Relaxed structures: AlGaN2

In AlGaN2, every Al atom was replaced by Sc, Y or Sb. Each began in the structure of AlGaN2, and the atoms and the lattice relaxed within its symmetry.

ScGaN2 (P3m1), held on the lattice of AlGaN2, relaxed in PBE (VASP):
{"group": "P3m1", "cell": {"a": 3.172, "c": 5.143}, "sites": [["Ga", "1a", 0, 0, 0.4999], ["N", "1a", 0, 0, 0.1349], ["N", "1b", "1/3", "2/3", 0.6046], ["Sc", "1b", "1/3", "2/3", 0.0021]]}
